Relaxed structures: ScVMnCo

In ScVMnCo, every V atom was replaced by Zr, Nb or Mo. Each began in the structure of ScVMnCo, and the atoms and the lattice relaxed within its symmetry.

ScNbMnCo (P4mm), held on the lattice of ScVMnCo, relaxed in PBEsol (VASP):
{"group": "P4mm", "cell": {"a": 2.926, "c": 6.058}, "sites": [["Co", "1b", 0.5, 0.5, 0.7398], ["Mn", "1b", 0.5, 0.5, 0.2662], ["Nb", "1a", 0, 0, 0.4932], ["Sc", "1a", 0, 0, 0.0008]]}
